Relaxed structures: W2GeP

In W2GeP, a fraction x of the Ge atoms was replaced by Pb. Every composition used one cell of 12 atoms with 3 of these sites, and the atoms and the lattice relaxed.

W2GeP (Cmm2), relaxed in r2SCAN (our DFT code):
{"group": "Cmm2", "cell": {"a": 4.512, "b": 4.519, "c": 5.703}, "sites": [["Ge", "2a", 0, 0, 0.4672], ["P", "2b", 0, 0.5, 0.1872], ["W", "2a", 0, 0, 0.9984], ["W", "2b", 0, 0.5, 0.6797]]}

W2GeP (Cmm2), relaxed in PBEsol (our DFT code):
{"group": "Cmm2", "cell": {"a": 4.483, "b": 4.488, "c": 5.704}, "sites": [["Ge", "2a", 0, 0, 0.535], ["P", "2b", 0, 0.5, 0.811], ["W", "2a", 0, 0, 0.0023], ["W", "2b", 0, 0.5, 0.3192]]}

W2GeP (Cmm2), relaxed in r2SCAN+rVV10 (our DFT code):
{"group": "Cmm2", "cell": {"a": 4.502, "b": 4.509, "c": 5.687}, "sites": [["Ge", "2a", 0, 0, 0.4668], ["P", "2b", 0, 0.5, 0.1881], ["W", "2a", 0, 0, 0.998], ["W", "2b", 0, 0.5, 0.6796]]}

W2GeP (Cmm2), relaxed in OFR2 (VASP):
{"group": "Cmm2", "cell": {"a": 4.502, "b": 4.508, "c": 5.706}, "sites": [["Ge", "2a", 0, 0, 0.5324], ["P", "2b", 0, 0.5, 0.8137], ["W", "2a", 0, 0, 0.0022], ["W", "2b", 0, 0.5, 0.3191]]}

W2GeP (Cmm2), relaxed in HSE06 (our DFT code):
{"group": "Cmm2", "cell": {"a": 4.496, "b": 4.503, "c": 5.68}, "sites": [["Ge", "2a", 0, 0, 0.5344], ["P", "2b", 0, 0.5, 0.81], ["W", "2a", 0, 0, 0.0014], ["W", "2b", 0, 0.5, 0.3218]]}

W6PbGe2P3 (Cmm2), relaxed in PBEsol (our DFT code):
{"group": "Cmm2", "cell": {"a": 4.503, "b": 13.52, "c": 6.102}, "sites": [["Ge", "4e", 0, 0.3344, 0.5256], ["P", "2b", 0, 0.5, 0.8574], ["P", "4e", 0, 0.1678, 0.8359], ["Pb", "2a", 0, 0, 0.5484], ["W", "2a", 0, 0, 0.0145], ["W", "2b", 0, 0.5, 0.2839], ["W", "4e", 0, 0.1736, 0.2908], ["W", "4e", 0, 0.3316, 0.9968]]}

W6PbGe2P3 (Cmm2), relaxed in r2SCAN+rVV10 (our DFT code):
{"group": "Cmm2", "cell": {"a": 4.523, "b": 13.577, "c": 6.11}, "sites": [["Ge", "4e", 0, 0.3346, 0.4786], ["P", "2b", 0, 0.5, 0.1393], ["P", "4e", 0, 0.1677, 0.1606], ["Pb", "2a", 0, 0, 0.4521], ["W", "2a", 0, 0, 0.9853], ["W", "2b", 0, 0.5, 0.7161], ["W", "4e", 0, 0.1737, 0.71], ["W", "4e", 0, 0.3315, 0.0032]]}

W6PbGe2P3 (Cmm2), relaxed in OFR2 (VASP):
{"group": "Cmm2", "cell": {"a": 4.521, "b": 13.571, "c": 6.135}, "sites": [["Ge", "4e", 0, 0.3345, 0.5205], ["P", "2b", 0, 0.5, 0.8613], ["P", "4e", 0, 0.1676, 0.841], ["Pb", "2a", 0, 0, 0.5479], ["W", "2a", 0, 0, 0.0156], ["W", "2b", 0, 0.5, 0.2831], ["W", "4e", 0, 0.1737, 0.2883], ["W", "4e", 0, 0.3316, 0.9975]]}

W6PbGe2P3 (Cmm2), relaxed in HSE06 (our DFT code):
{"group": "Cmm2", "cell": {"a": 4.516, "b": 13.555, "c": 6.095}, "sites": [["Ge", "4e", 0, 0.3345, 0.4755], ["P", "2b", 0, 0.5, 0.1394], ["P", "4e", 0, 0.1678, 0.1627], ["Pb", "2a", 0, 0, 0.452], ["W", "2a", 0, 0, 0.9855], ["W", "2b", 0, 0.5, 0.7159], ["W", "4e", 0, 0.1741, 0.7096], ["W", "4e", 0, 0.3314, 0.0044]]}

W6Pb2GeP3 (Cmm2), relaxed in PBEsol (our DFT code):
{"group": "Cmm2", "cell": {"a": 4.532, "b": 13.597, "c": 6.406}, "sites": [["Ge", "2b", 0, 0.5, 0.4908], ["P", "2a", 0, 0, 0.1507], ["P", "4e", 0, 0.3329, 0.1351], ["Pb", "4e", 0, 0.165, 0.4538], ["W", "2a", 0, 0, 0.7314], ["W", "2b", 0, 0.5, 0.0069], ["W", "4e", 0, 0.1648, 0.9903], ["W", "4e", 0, 0.3395, 0.7297]]}

W2PbP (Cmm2), relaxed in r2SCAN (our DFT code):
{"group": "Cmm2", "cell": {"a": 4.596, "b": 4.598, "c": 6.667}, "sites": [["P", "2b", 0, 0.5, 0.8723], ["Pb", "2a", 0, 0, 0.5371], ["W", "2a", 0, 0, 0.0038], ["W", "2b", 0, 0.5, 0.2543]]}

W2PbP (Cmm2), relaxed in PBEsol (our DFT code):
{"group": "Cmm2", "cell": {"a": 4.562, "b": 4.564, "c": 6.607}, "sites": [["P", "2b", 0, 0.5, 0.1324], ["Pb", "2a", 0, 0, 0.4601], ["W", "2a", 0, 0, 0.9965], ["W", "2b", 0, 0.5, 0.7435]]}

W2PbP (Cmm2), relaxed in r2SCAN+rVV10 (our DFT code):
{"group": "Cmm2", "cell": {"a": 4.581, "b": 4.583, "c": 6.622}, "sites": [["P", "2b", 0, 0.5, 0.8702], ["Pb", "2a", 0, 0, 0.5379], ["W", "2a", 0, 0, 0.0035], ["W", "2b", 0, 0.5, 0.2559]]}
